Relaxed structures: K2PdBr4

A uniaxial stress strained K2PdBr4 along [001]. Positive strain is tensile. The atoms and the rest of the lattice relaxed, so that the only stress is the imposed one.

K2PdBr4 (P4/mmm), relaxed in WC (GPAW):
{"group": "P4/mmm", "cell": {"a": 7.372, "c": 4.309}, "sites": [["Br", "4j", 0.2343, 0.2343, 0], ["K", "2e", 0, 0.5, 0.5], ["Pd", "1a", 0, 0, 0]]}

K2PdBr4 (P4/mmm), relaxed in SCAN (VASP):
{"group": "P4/mmm", "cell": {"a": 7.406, "c": 4.264}, "sites": [["Br", "4j", 0.234, 0.234, 0], ["K", "2e", 0, 0.5, 0.5], ["Pd", "1a", 0, 0, 0]]}

K2PdBr4 (P4/mmm), relaxed in LDA (SIESTA):
{"group": "P4/mmm", "cell": {"a": 7.156, "c": 4.132}, "sites": [["Br", "4j", 0.2403, 0.2403, 0], ["K", "2e", 0, 0.5, 0.5], ["Pd", "1a", 0, 0, 0]]}

K2PdBr4 (P4/mmm), +1% uniaxial strain along [001], relaxed in r2SCAN (VASP):
{"group": "P4/mmm", "cell": {"a": 7.43, "c": 4.337}, "sites": [["Br", "4j", 0.234, 0.234, 0], ["K", "2e", 0, 0.5, 0.5], ["Pd", "1a", 0, 0, 0]]}

K2PdBr4 (P4/mmm), +1% uniaxial strain along [001], relaxed in PBEsol (VASP):
{"group": "P4/mmm", "cell": {"a": 7.327, "c": 4.342}, "sites": [["Br", "4j", 0.2347, 0.2347, 0], ["K", "2e", 0, 0.5, 0.5], ["Pd", "1a", 0, 0, 0]]}

K2PdBr4 (P4/mmm), +1% uniaxial strain along [001], relaxed in WC (GPAW):
{"group": "P4/mmm", "cell": {"a": 7.359, "c": 4.352}, "sites": [["Br", "4j", 0.2347, 0.2347, 0], ["K", "2e", 0, 0.5, 0.5], ["Pd", "1a", 0, 0, 0]]}

K2PdBr4 (P4/mmm), +1% uniaxial strain along [001], relaxed in SCAN (VASP):
{"group": "P4/mmm", "cell": {"a": 7.392, "c": 4.307}, "sites": [["Br", "4j", 0.2344, 0.2344, 0], ["K", "2e", 0, 0.5, 0.5], ["Pd", "1a", 0, 0, 0]]}

K2PdBr4 (P4/mmm), +1% uniaxial strain along [001], relaxed in LDA (SIESTA):
{"group": "P4/mmm", "cell": {"a": 7.142, "c": 4.174}, "sites": [["Br", "4j", 0.2407, 0.2407, 0], ["K", "2e", 0, 0.5, 0.5], ["Pd", "1a", 0, 0, 0]]}

K2PdBr4 (P4/mmm), +2% uniaxial strain along [001], relaxed in r2SCAN (VASP):
{"group": "P4/mmm", "cell": {"a": 7.417, "c": 4.38}, "sites": [["Br", "4j", 0.2344, 0.2344, 0], ["K", "2e", 0, 0.5, 0.5], ["Pd", "1a", 0, 0, 0]]}

K2PdBr4 (P4/mmm), +2% uniaxial strain along [001], relaxed in PBEsol (VASP):
{"group": "P4/mmm", "cell": {"a": 7.314, "c": 4.385}, "sites": [["Br", "4j", 0.2351, 0.2351, 0], ["K", "2e", 0, 0.5, 0.5], ["Pd", "1a", 0, 0, 0]]}

K2PdBr4 (P4/mmm), +2% uniaxial strain along [001], relaxed in WC (GPAW):
{"group": "P4/mmm", "cell": {"a": 7.346, "c": 4.396}, "sites": [["Br", "4j", 0.235, 0.235, 0], ["K", "2e", 0, 0.5, 0.5], ["Pd", "1a", 0, 0, 0]]}

K2PdBr4 (P4/mmm), +2% uniaxial strain along [001], relaxed in SCAN (VASP):
{"group": "P4/mmm", "cell": {"a": 7.377, "c": 4.349}, "sites": [["Br", "4j", 0.2348, 0.2348, 0], ["K", "2e", 0, 0.5, 0.5], ["Pd", "1a", 0, 0, 0]]}

K2PdBr4 (P4/mmm), +2% uniaxial strain along [001], relaxed in LDA (SIESTA):
{"group": "P4/mmm", "cell": {"a": 7.126, "c": 4.215}, "sites": [["Br", "4j", 0.2411, 0.2411, 0], ["K", "2e", 0, 0.5, 0.5], ["Pd", "1a", 0, 0, 0]]}

K2PdBr4 (P4/mmm), +3% uniaxial strain along [001], relaxed in r2SCAN (VASP):
{"group": "P4/mmm", "cell": {"a": 7.405, "c": 4.423}, "sites": [["Br", "4j", 0.2347, 0.2347, 0], ["K", "2e", 0, 0.5, 0.5], ["Pd", "1a", 0, 0, 0]]}

K2PdBr4 (P4/mmm), +3% uniaxial strain along [001], relaxed in PBEsol (VASP):
{"group": "P4/mmm", "cell": {"a": 7.301, "c": 4.428}, "sites": [["Br", "4j", 0.2355, 0.2355, 0], ["K", "2e", 0, 0.5, 0.5], ["Pd", "1a", 0, 0, 0]]}

K2PdBr4 (P4/mmm), +3% uniaxial strain along [001], relaxed in WC (GPAW):
{"group": "P4/mmm", "cell": {"a": 7.334, "c": 4.439}, "sites": [["Br", "4j", 0.2354, 0.2354, 0], ["K", "2e", 0, 0.5, 0.5], ["Pd", "1a", 0, 0, 0]]}

K2PdBr4 (P4/mmm), +3% uniaxial strain along [001], relaxed in SCAN (VASP):
{"group": "P4/mmm", "cell": {"a": 7.363, "c": 4.392}, "sites": [["Br", "4j", 0.2352, 0.2352, 0], ["K", "2e", 0, 0.5, 0.5], ["Pd", "1a", 0, 0, 0]]}

K2PdBr4 (P4/mmm), +3% uniaxial strain along [001], relaxed in LDA (SIESTA):
{"group": "P4/mmm", "cell": {"a": 7.113, "c": 4.256}, "sites": [["Br", "4j", 0.2415, 0.2415, 0], ["K", "2e", 0, 0.5, 0.5], ["Pd", "1a", 0, 0, 0]]}

K2PdBr4 (P4/mmm), +3% uniaxial strain along [001], other dimensions held, relaxed in r2SCAN (VASP):
{"group": "P4/mmm", "cell": {"a": 7.444, "c": 4.423}, "sites": [["Br", "4j", 0.2336, 0.2336, 0], ["K", "2e", 0, 0.5, 0.5], ["Pd", "1a", 0, 0, 0]]}

K2PdBr4 (P4/mmm), +3% uniaxial strain along [001], other dimensions held, relaxed in PBEsol (VASP):
{"group": "P4/mmm", "cell": {"a": 7.342, "c": 4.428}, "sites": [["Br", "4j", 0.2343, 0.2343, 0], ["K", "2e", 0, 0.5, 0.5], ["Pd", "1a", 0, 0, 0]]}

K2PdBr4 (P4/mmm), +3% uniaxial strain along [001], other dimensions held, relaxed in WC (GPAW):
{"group": "P4/mmm", "cell": {"a": 7.372, "c": 4.439}, "sites": [["Br", "4j", 0.2343, 0.2343, 0], ["K", "2e", 0, 0.5, 0.5], ["Pd", "1a", 0, 0, 0]]}

K2PdBr4 (P4/mmm), +3% uniaxial strain along [001], other dimensions held, relaxed in SCAN (VASP):
{"group": "P4/mmm", "cell": {"a": 7.406, "c": 4.392}, "sites": [["Br", "4j", 0.234, 0.234, 0], ["K", "2e", 0, 0.5, 0.5], ["Pd", "1a", 0, 0, 0]]}

K2PdBr4 (P4/mmm), +3% uniaxial strain along [001], other dimensions held, relaxed in LDA (SIESTA):
{"group": "P4/mmm", "cell": {"a": 7.157, "c": 4.256}, "sites": [["Br", "4j", 0.2402, 0.2402, 0], ["K", "2e", 0, 0.5, 0.5], ["Pd", "1a", 0, 0, 0]]}
